Relaxed structures: HfSi2O6

Shear strain was applied to HfSi2O6 between [001] and [100]. The strain is the decrease of the right angle between them, in hundredths of a radian. Indices refer to the conventional cell of the ordered crystal (C222). Only the atoms relaxed in the strained cells.

HfSi2O6 (C222), +1.5% shear strain between [001] and [100], relaxed in PBE (VASP):
{"group": "C2", "cell": {"a": 5.212, "b": 9.892, "c": 6.016, "beta": 90.86}, "sites": [["Hf", "2a", 0, 0.5022, 0], ["O", "2b", 0, 0.2198, 0.5], ["O", "2b", 0, 0.7736, 0.5], ["O", "4c", 0.1993, 0.3844, 0.194], ["O", "4c", 0.2106, 0.6187, 0.8173], ["Si", "4c", 0.2467, 0.2491, 0.3441]]}

HfSi2O6 (C222), +3% shear strain between [001] and [100], relaxed in PBE (VASP):
{"group": "C2", "cell": {"a": 5.212, "b": 9.892, "c": 6.016, "beta": 91.72}, "sites": [["Hf", "2a", 0, 0.5044, 0], ["O", "2b", 0, 0.2167, 0.5], ["O", "2b", 0, 0.7707, 0.5], ["O", "4c", 0.1936, 0.3856, 0.1991], ["O", "4c", 0.2155, 0.6202, 0.8225], ["Si", "4c", 0.2435, 0.2482, 0.344]]}

HfSi2O6 (C222), +4.5% shear strain between [001] and [100], relaxed in PBE (VASP):
{"group": "C2", "cell": {"a": 5.213, "b": 9.892, "c": 6.017, "beta": 92.58}, "sites": [["Hf", "2a", 0, 0.5065, 0], ["O", "2b", 0, 0.2137, 0.5], ["O", "2b", 0, 0.7681, 0.5], ["O", "4c", 0.1877, 0.3867, 0.2039], ["O", "4c", 0.2198, 0.6217, 0.8272], ["Si", "4c", 0.2404, 0.2474, 0.344]]}
